Crystal record: ZrFe2C (Fm-3m)

This crystal was built from TiFe2C (Fm-3m; itself made from TiFe2Sn by substitution) by replacing Ti by Zr.

How was it computed?
Structure relaxed by PBEsol in the program VASP. Also run on that structure: r2SCAN (VASP). Relaxed separately: the machine-learned potential MACE-MPA-0.

Computing times, on virtual CPUs of a shared server
Method | k-points | One run
PBEsol (VASP) | 13×13×13 | 34 s on 1 CPU
r2SCAN (VASP) | 13×13×13 | 1.7 min on 1 CPU
MACE-MPA-0 | n/a | under 1 s on 1 CPU
One run is the wall time to compute the 4-atom cell from scratch, at fixed geometry with those k-points, plus any analysis of its bands, orbitals and charges, which differs between methods.

A machine-learned potential finds that this structure, once disturbed, distorts and gains at least 946 meV per atom. The density of states is a broadened average over interpolated bands, and can be 20% or more from the value at the Fermi level itself. The orbitals' densities at the program's own Fermi level add up to more than the PBEsol density of states. Two such values in three are over 10% too low, and some by half. The properties listed below are for a state with no moment on Fe. The formation energy's elemental references include diamond-cubic C.

Where are the atoms?
data_ZrFe2C
_symmetry_space_group_name_H-M 'Fm-3m'
_symmetry_Int_Tables_number 225
_cell_length_a 5.585
_cell_length_b 5.585
_cell_length_c 5.585
_cell_angle_alpha 90
_cell_angle_beta 90
_cell_angle_gamma 90
loop_
_atom_site_label
_atom_site_fract_x
_atom_site_fract_y
_atom_site_fract_z
C1 0 0 0.5
Zr1 0 0 0
Fe1 0.25 0.25 0.25

What is known of its stability?
At 0 K, MACE-MPA-0 finds it unstable against strain. In PBEsol it is unstable against its elements.

What does the calculation predict?
Property | PBEsol | MACE-MPA-0 | r2SCAN
Formation energy (eV/atom) | 0.706 | 0.841 | n/a
Volume per atom (Å³) | 10.89 | 11.35 | n/a
Density of states at E_F (states/eV per atom) | 0.11 | n/a | 0.04

It has no band gap in PBEsol, and the states at the Fermi level are mainly Fe d.